Relaxed structures: SnGeO3

In SnGeO3, every Ge atom was replaced by Si or Pb. Each began in the structure of SnGeO3, and the atoms and the lattice relaxed within its symmetry.

SnGeO3 (Amm2), unstable to distortion according to a learned potential, relaxed in LDA (VASP):
{"group": "Amm2", "cell": {"a": 3.926, "b": 5.73, "c": 5.778}, "sites": [["Ge", "2a", 0, 0, 0.9115], ["O", "2a", 0, 0, 0.5814], ["O", "4e", 0.5, 0.2156, 0.806], ["Sn", "2b", 0.5, 0, 0.5022]]}

SnPbO3 (Amm2), unstable to distortion according to a learned potential, relaxed in LDA (VASP):
{"group": "Amm2", "cell": {"a": 4.043, "b": 5.745, "c": 5.79}, "sites": [["O", "2a", 0, 0, 0.5515], ["O", "4e", 0.5, 0.2301, 0.7908], ["Pb", "2a", 0, 0, 0.9631], ["Sn", "2b", 0.5, 0, 0.511]]}

SnPbO3 (Amm2), held on the lattice of SnGeO3, relaxed in LDA (VASP):
{"group": "Amm2", "cell": {"a": 3.926, "b": 5.73, "c": 5.778}, "sites": [["O", "2a", 0, 0, 0.5539], ["O", "4e", 0.5, 0.2313, 0.7881], ["Pb", "2a", 0, 0, 0.9684], ["Sn", "2b", 0.5, 0, 0.5085]]}
